Relaxed structures: BaSrMg4In2Ga2

In BaSrMg4In2Ga2, every Mg atom was replaced by Sc, Zn or Cd. Each began in the structure of BaSrMg4In2Ga2, and the atoms and the lattice relaxed within its symmetry.

BaSrMg4In2Ga2 (Amm2), relaxed in MS-B86bl (VASP):
{"group": "Amm2", "cell": {"a": 6.701, "b": 6.714, "c": 12.225}, "sites": [["Ba", "2b", 0.5, 0, 0.4986], ["Ga", "2a", 0, 0, 0.3887], ["Ga", "2b", 0.5, 0, 0.8891], ["In", "2a", 0, 0, 0.6108], ["In", "2b", 0.5, 0, 0.1113], ["Mg", "8f", 0.2482, 0.2496, 0.7607], ["Sr", "2a", 0, 0, 0.9994]]}

BaSrMg4In2Ga2 (Amm2), relaxed in r2SCAN+rVV10+SOC (our DFT code):
{"group": "Amm2", "cell": {"a": 6.652, "b": 6.63, "c": 12.055}, "sites": [["Ba", "2b", 0.5, 0, 0.5009], ["Ga", "2a", 0, 0, 0.6122], ["Ga", "2b", 0.5, 0, 0.1122], ["In", "2a", 0, 0, 0.389], ["In", "2b", 0.5, 0, 0.8883], ["Mg", "8f", 0.2476, 0.2497, 0.239], ["Sr", "2a", 0, 0, 0.0004]]}

BaSrSc4In2Ga2 (Amm2), relaxed in PBEsol (our DFT code):
{"group": "Amm2", "cell": {"a": 6.496, "b": 6.501, "c": 12.809}, "sites": [["Ba", "2b", 0.5, 0, 0.4974], ["Ga", "2a", 0, 0, 0.3905], ["Ga", "2b", 0.5, 0, 0.8899], ["In", "2a", 0, 0, 0.6065], ["In", "2b", 0.5, 0, 0.1074], ["Sc", "8f", 0.2497, 0.2496, 0.7624], ["Sr", "2a", 0, 0, 0.9996]]}

BaSrSc4In2Ga2 (Amm2), relaxed in r2SCAN+rVV10+SOC (our DFT code):
{"group": "Amm2", "cell": {"a": 6.574, "b": 6.577, "c": 12.848}, "sites": [["Ba", "2b", 0.5, 0, 0.4986], ["Ga", "2a", 0, 0, 0.3892], ["Ga", "2b", 0.5, 0, 0.8883], ["In", "2a", 0, 0, 0.6065], ["In", "2b", 0.5, 0, 0.1076], ["Sc", "8f", 0.2495, 0.2496, 0.7625], ["Sr", "2a", 0, 0, 0.0006]]}

BaSrSc4In2Ga2 (Amm2), relaxed in HISS (our DFT code):
{"group": "Amm2", "cell": {"a": 6.681, "b": 6.685, "c": 12.755}, "sites": [["Ba", "2b", 0.5, 0, 0.5012], ["Ga", "2a", 0, 0, 0.3881], ["Ga", "2b", 0.5, 0, 0.8873], ["In", "2a", 0, 0, 0.6071], ["In", "2b", 0.5, 0, 0.1087], ["Sc", "8f", 0.2501, 0.2493, 0.7616], ["Sr", "2a", 0, 0, 0.0021]]}

BaSrZn4In2Ga2 (Amm2), relaxed in PBEsol (our DFT code):
{"group": "Amm2", "cell": {"a": 6.358, "b": 6.325, "c": 11.089}, "sites": [["Ba", "2b", 0.5, 0, 0.5037], ["Ga", "2a", 0, 0, 0.6272], ["Ga", "2b", 0.5, 0, 0.1215], ["In", "2a", 0, 0, 0.382], ["In", "2b", 0.5, 0, 0.872], ["Sr", "2a", 0, 0, 0.0016], ["Zn", "8f", 0.2449, 0.2419, 0.2378]]}

BaSrZn4In2Ga2 (Amm2), relaxed in r2SCAN+rVV10+SOC (our DFT code):
{"group": "Amm2", "cell": {"a": 6.384, "b": 6.352, "c": 11.131}, "sites": [["Ba", "2b", 0.5, 0, 0.4969], ["Ga", "2a", 0, 0, 0.3737], ["Ga", "2b", 0.5, 0, 0.8769], ["In", "2a", 0, 0, 0.6191], ["In", "2b", 0.5, 0, 0.1278], ["Sr", "2a", 0, 0, 0.9986], ["Zn", "8f", 0.2439, 0.2436, 0.7619]]}

BaSrZn4In2Ga2 (Amm2), relaxed in HISS (our DFT code):
{"group": "Amm2", "cell": {"a": 6.442, "b": 6.406, "c": 11.277}, "sites": [["Ba", "2b", 0.5, 0, 0.5035], ["Ga", "2a", 0, 0, 0.6244], ["Ga", "2b", 0.5, 0, 0.1224], ["In", "2a", 0, 0, 0.3822], ["In", "2b", 0.5, 0, 0.8736], ["Sr", "2a", 0, 0, 0.002], ["Zn", "8f", 0.2431, 0.2438, 0.2378]]}

BaSrCd4In2Ga2 (Amm2), relaxed in PBEsol (our DFT code):
{"group": "Amm2", "cell": {"a": 6.596, "b": 6.547, "c": 11.722}, "sites": [["Ba", "2b", 0.5, 0, 0.5006], ["Cd", "8f", 0.2475, 0.2492, 0.2393], ["Ga", "2a", 0, 0, 0.6141], ["Ga", "2b", 0.5, 0, 0.1142], ["In", "2a", 0, 0, 0.3868], ["In", "2b", 0.5, 0, 0.8851], ["Sr", "2a", 0, 0, 0.0013]]}

BaSrCd4In2Ga2 (Amm2), relaxed in LDA (VASP):
{"group": "Amm2", "cell": {"a": 6.516, "b": 6.457, "c": 11.563}, "sites": [["Ba", "2b", 0.5, 0, 0.5005], ["Cd", "8f", 0.2473, 0.2492, 0.2393], ["Ga", "2a", 0, 0, 0.6141], ["Ga", "2b", 0.5, 0, 0.1143], ["In", "2a", 0, 0, 0.3869], ["In", "2b", 0.5, 0, 0.885], ["Sr", "2a", 0, 0, 0.0013]]}

BaSrCd4In2Ga2 (Amm2), relaxed in MS-B86bl (VASP):
{"group": "Amm2", "cell": {"a": 6.706, "b": 6.677, "c": 11.829}, "sites": [["Ba", "2b", 0.5, 0, 0.5002], ["Cd", "8f", 0.2464, 0.2479, 0.2393], ["Ga", "2a", 0, 0, 0.6165], ["Ga", "2b", 0.5, 0, 0.115], ["In", "2a", 0, 0, 0.3876], ["In", "2b", 0.5, 0, 0.8832], ["Sr", "2a", 0, 0, 0.9993]]}

BaSrCd4In2Ga2 (Amm2), relaxed in r2SCAN+rVV10+SOC (our DFT code):
{"group": "Amm2", "cell": {"a": 6.63, "b": 6.582, "c": 11.754}, "sites": [["Ba", "2b", 0.5, 0, 0.5004], ["Cd", "8f", 0.2474, 0.2493, 0.2394], ["Ga", "2a", 0, 0, 0.6139], ["Ga", "2b", 0.5, 0, 0.1141], ["In", "2a", 0, 0, 0.3867], ["In", "2b", 0.5, 0, 0.8852], ["Sr", "2a", 0, 0, 0.0013]]}

BaSrCd4In2Ga2 (Amm2), relaxed in HSE06 (our DFT code):
{"group": "Amm2", "cell": {"a": 6.703, "b": 6.65, "c": 11.942}, "sites": [["Ba", "2b", 0.5, 0, 0.5007], ["Cd", "8f", 0.247, 0.2494, 0.2394], ["Ga", "2a", 0, 0, 0.6131], ["Ga", "2b", 0.5, 0, 0.1136], ["In", "2a", 0, 0, 0.3873], ["In", "2b", 0.5, 0, 0.8857], ["Sr", "2a", 0, 0, 0.0014]]}

BaSrCd4In2Ga2 (Amm2), relaxed in HISS (our DFT code):
{"group": "Amm2", "cell": {"a": 6.67, "b": 6.621, "c": 11.919}, "sites": [["Ba", "2b", 0.5, 0, 0.4991], ["Cd", "8f", 0.247, 0.2495, 0.7607], ["Ga", "2a", 0, 0, 0.3874], ["Ga", "2b", 0.5, 0, 0.8868], ["In", "2a", 0, 0, 0.6125], ["In", "2b", 0.5, 0, 0.114], ["Sr", "2a", 0, 0, 0.9983]]}

BaSrZn4In2Ga2 (Amm2), held on the lattice of BaSrMg4In2Ga2, relaxed in r2SCAN (our DFT code):
{"group": "Amm2", "cell": {"a": 6.676, "b": 6.654, "c": 12.131}, "sites": [["Ba", "2b", 0.5, 0, 0.5083], ["Ga", "2a", 0, 0, 0.6181], ["Ga", "2b", 0.5, 0, 0.148], ["In", "2a", 0, 0, 0.383], ["In", "2b", 0.5, 0, 0.8519], ["Sr", "2a", 0, 0, 0.0015], ["Zn", "8f", 0.2182, 0.2456, 0.2371]]}

BaSrZn4In2Ga2 (Amm2), held on the lattice of BaSrMg4In2Ga2, relaxed in PBEsol (our DFT code):
{"group": "Amm2", "cell": {"a": 6.606, "b": 6.586, "c": 12.062}, "sites": [["Ba", "2b", 0.5, 0, 0.5092], ["Ga", "2a", 0, 0, 0.6216], ["Ga", "2b", 0.5, 0, 0.1363], ["In", "2a", 0, 0, 0.3833], ["In", "2b", 0.5, 0, 0.8588], ["Sr", "2a", 0, 0, 0.0034], ["Zn", "8f", 0.2264, 0.2419, 0.2367]]}

BaSrZn4In2Ga2 (Amm2), held on the lattice of BaSrMg4In2Ga2, relaxed in r2SCAN+rVV10+SOC (our DFT code):
{"group": "Amm2", "cell": {"a": 6.652, "b": 6.63, "c": 12.055}, "sites": [["Ba", "2b", 0.5, 0, 0.5081], ["Ga", "2a", 0, 0, 0.6188], ["Ga", "2b", 0.5, 0, 0.1464], ["In", "2a", 0, 0, 0.3837], ["In", "2b", 0.5, 0, 0.8519], ["Sr", "2a", 0, 0, 0.001], ["Zn", "8f", 0.2183, 0.2443, 0.2373]]}

BaSrZn4In2Ga2 (Amm2), held on the lattice of BaSrMg4In2Ga2, relaxed in HISS (our DFT code):
{"group": "Amm2", "cell": {"a": 6.686, "b": 6.664, "c": 12.177}, "sites": [["Ba", "2b", 0.5, 0, 0.5086], ["Ga", "2a", 0, 0, 0.614], ["Ga", "2b", 0.5, 0, 0.1463], ["In", "2a", 0, 0, 0.382], ["In", "2b", 0.5, 0, 0.8588], ["Sr", "2a", 0, 0, 0.0024], ["Zn", "8f", 0.2195, 0.2487, 0.7368]]}
